Ag3Cl4F2 (Imm2)

Ag3Cl4F2 was derived from AuF2 (C2/m) by replacing Au by Ag, then replacing 66.7% of the F by Cl in an ordered pattern.

Method
VASP relaxed the cell in r2SCAN+D3(BJ), with PBE PAW potentials (F, Cl, Ag), a 520 eV cutoff, Gaussian smearing of 0.1 eV. A copy was also relaxed with rev-vdW-DF2 (Quantum ESPRESSO).

Computing times, on virtual CPUs of a shared Intel Xeon server
Method | k-points | One run
r2SCAN+D3(BJ) (VASP) | 7×7×7 | not given
r2SCAN+D3(BJ) (GPAW) | 7×7×7 | 8.2 min on 8 CPUs
rev-vdW-DF2 (Quantum ESPRESSO) | 7×7×7 | not given
SCAN+rVV10 (VASP) | 7×7×7 | not given
r2SCAN+D4 (VASP) | 7×7×7 | not given
One run is the wall time to compute the 9-atom cell from scratch, at fixed geometry with those k-points, plus any analysis of its bands, orbitals and charges, which differs between methods.

The cell's proportions changed by 27% as it relaxed. A machine-learned potential finds that this structure, once disturbed, distorts and gains at least 16 meV per atom. The density of states is a broadened average over interpolated bands, and can be 20% or more from the value at the Fermi level itself.

Structure
{"space_group": "Imm2 (No. 44)", "abc_angstrom": [5.837, 10.536, 6.125], "angles": [90, 90, 90], "sites": [["Cl", "4d", 0, 0.3256, 0.7294], ["Cl", "2a", 0, 0, 0.7723], ["F", "4d", 0, 0.3439, 0.2105], ["Cl", "2a", 0, 0, 0.3015], ["Ag", "4d", 0, 0.1707, 0.0278], ["Ag", "2b", 0.5, 0, 0.4907]]}

Properties
Method | Volume per atom (Å³) | Density of states within 0.4 eV of E_F (states/eV per atom)
r2SCAN+D3(BJ) | 20.93 | 0.64
rev-vdW-DF2 | 21.66 | 0.65

It has no band gap in r2SCAN+D3(BJ), and the states at the Fermi level are mainly Ag d and Cl p. The hybrid HSE06+D3(BJ) in the program VASP has no result, as it failed a test of convergence.